Relaxed structures: Mg2Pt9Sb

One point defect at a time was put into Mg2Pt9Sb: Mg vacancy; Pt vacancy (site 2 of 4). The perfect cell has 24 atoms. Its lattice was held, and the atoms relaxed.

Mg2Pt9Sb (P4/mmm), relaxed in SOGGA (VASP):
{"group": "P4/mmm", "cell": {"a": 3.921, "c": 11.848}, "sites": [["Mg", "2g", 0, 0, 0.3398], ["Pt", "1c", 0.5, 0.5, 0], ["Pt", "2e", 0, 0.5, 0.5], ["Pt", "2h", 0.5, 0.5, 0.3369], ["Pt", "4i", 0, 0.5, 0.174], ["Sb", "1a", 0, 0, 0]]}

Mg2Pt9Sb (P4/mmm), relaxed in r2SCAN+SOC (our DFT code):
{"group": "P4/mmm", "cell": {"a": 3.953, "c": 11.969}, "sites": [["Mg", "2g", 0, 0, 0.3397], ["Pt", "1c", 0.5, 0.5, 0], ["Pt", "2e", 0, 0.5, 0.5], ["Pt", "2h", 0.5, 0.5, 0.3372], ["Pt", "4i", 0, 0.5, 0.1749], ["Sb", "1a", 0, 0, 0]]}

A neutral Mg vacancy in Mg2Pt9Sb (P4/mmm), 24-atom cell, relaxed in r2SCAN (our DFT code):
{"group": "I4mm", "cell": {"a": 5.59, "c": 23.968}, "sites": [["Mg", "2a", 0, 0, 0.3296], ["Mg", "2a", 0, 0, 0.6697], ["Mg", "2a", 0, 0, 0.8277], ["Pt", "4b", 0, 0.5, 0.1691], ["Pt", "4b", 0, 0.5, 0.33], ["Pt", "4b", 0, 0.5, 0.4992], ["Pt", "8c", 0.2457, 0.2457, 0.0902], ["Pt", "8c", 0.2459, 0.2459, 0.2475], ["Pt", "8c", 0.2484, 0.2484, 0.4118], ["Sb", "2a", 0, 0, 0.5103], ["Sb", "2a", 0, 0, 0.9982]]}

A neutral Mg vacancy in Mg2Pt9Sb (P4/mmm), 24-atom cell, relaxed in PBEsol (our DFT code):
{"group": "I4mm", "cell": {"a": 5.567, "c": 23.816}, "sites": [["Mg", "2a", 0, 0, 0.3299], ["Mg", "2a", 0, 0, 0.6696], ["Mg", "2a", 0, 0, 0.8277], ["Pt", "4b", 0, 0.5, 0.1688], ["Pt", "4b", 0, 0.5, 0.3302], ["Pt", "4b", 0, 0.5, 0.4998], ["Pt", "8c", 0.2457, 0.2457, 0.2474], ["Pt", "8c", 0.2464, 0.2464, 0.0898], ["Pt", "8c", 0.2489, 0.2489, 0.4124], ["Sb", "2a", 0, 0, 0.5072], ["Sb", "2a", 0, 0, 0.9998]]}

A neutral Mg vacancy in Mg2Pt9Sb (P4/mmm), 24-atom cell, relaxed in SOGGA (VASP):
{"group": "I4mm", "cell": {"a": 5.546, "c": 23.696}, "sites": [["Mg", "2a", 0, 0, 0.33], ["Mg", "2a", 0, 0, 0.6695], ["Mg", "2a", 0, 0, 0.8278], ["Pt", "4b", 0, 0.5, 0], ["Pt", "4b", 0, 0.5, 0.1686], ["Pt", "4b", 0, 0.5, 0.3304], ["Pt", "8c", 0.2457, 0.2457, 0.2473], ["Pt", "8c", 0.2466, 0.2466, 0.0896], ["Pt", "8c", 0.2491, 0.2491, 0.4127], ["Sb", "2a", 0, 0, 0.0001], ["Sb", "2a", 0, 0, 0.5062]]}

A neutral Mg vacancy in Mg2Pt9Sb (P4/mmm), 24-atom cell, relaxed in r2SCAN+SOC (our DFT code):
{"group": "I4mm", "cell": {"a": 5.59, "c": 23.938}, "sites": [["Mg", "2a", 0, 0, 0.3299], ["Mg", "2a", 0, 0, 0.6696], ["Mg", "2a", 0, 0, 0.8277], ["Pt", "4b", 0, 0.5, 0.169], ["Pt", "4b", 0, 0.5, 0.3301], ["Pt", "4b", 0, 0.5, 0.4992], ["Pt", "8c", 0.2456, 0.2456, 0.0902], ["Pt", "8c", 0.2456, 0.2456, 0.2475], ["Pt", "8c", 0.2487, 0.2487, 0.4118], ["Sb", "2a", 0, 0, 0.5095], ["Sb", "2a", 0, 0, 0.9989]]}

A neutral Pt vacancy (site 2 of 4) in Mg2Pt9Sb (P4/mmm), 24-atom cell, relaxed in r2SCAN (our DFT code):
{"group": "Fmmm", "cell": {"a": 7.905, "b": 7.905, "c": 23.968}, "sites": [["Mg", "16n", 0.2347, 0, 0.0771], ["Pt", "4b", 0, 0, 0.5], ["Pt", "8c", 0, 0.25, 0.25], ["Pt", "8e", 0.25, 0.25, 0], ["Pt", "8i", 0, 0, 0.1609], ["Pt", "8i", 0, 0, 0.3349], ["Pt", "16j", 0.25, 0.25, 0.1611], ["Pt", "16m", 0, 0.2406, 0.4195], ["Sb", "8d", 0.25, 0, 0.25]]}

A neutral Pt vacancy (site 2 of 4) in Mg2Pt9Sb (P4/mmm), 24-atom cell, relaxed in PBEsol (our DFT code):
{"group": "Fmmm", "cell": {"a": 7.873, "b": 7.873, "c": 23.816}, "sites": [["Mg", "16n", 0.2341, 0, 0.0771], ["Pt", "4b", 0, 0, 0.5], ["Pt", "8c", 0, 0.25, 0.25], ["Pt", "8e", 0.25, 0.25, 0], ["Pt", "8i", 0, 0, 0.1614], ["Pt", "8i", 0, 0, 0.335], ["Pt", "16j", 0.25, 0.25, 0.1616], ["Pt", "16m", 0, 0.2401, 0.4191], ["Sb", "8d", 0.25, 0, 0.25]]}

A neutral Pt vacancy (site 2 of 4) in Mg2Pt9Sb (P4/mmm), 24-atom cell, relaxed in SOGGA (VASP):
{"group": "Fmmm", "cell": {"a": 7.843, "b": 7.843, "c": 23.696}, "sites": [["Mg", "16n", 0.234, 0, 0.0772], ["Pt", "4b", 0, 0, 0.5], ["Pt", "8c", 0, 0.25, 0.25], ["Pt", "8e", 0.25, 0.25, 0], ["Pt", "8i", 0, 0, 0.1618], ["Pt", "8i", 0, 0, 0.3349], ["Pt", "16j", 0.25, 0.25, 0.1619], ["Pt", "16m", 0, 0.2399, 0.419], ["Sb", "8d", 0.25, 0, 0.25]]}

A neutral Pt vacancy (site 2 of 4) in Mg2Pt9Sb (P4/mmm), 24-atom cell, relaxed in r2SCAN+SOC (our DFT code):
{"group": "Fmmm", "cell": {"a": 7.905, "b": 7.905, "c": 23.938}, "sites": [["Mg", "16n", 0.2345, 0, 0.0771], ["Pt", "4b", 0, 0, 0.5], ["Pt", "8c", 0, 0.25, 0.25], ["Pt", "8e", 0.25, 0.25, 0], ["Pt", "8i", 0, 0, 0.1608], ["Pt", "8i", 0, 0, 0.3352], ["Pt", "16j", 0.25, 0.25, 0.161], ["Pt", "16m", 0, 0.2404, 0.4195], ["Sb", "8d", 0.25, 0, 0.25]]}
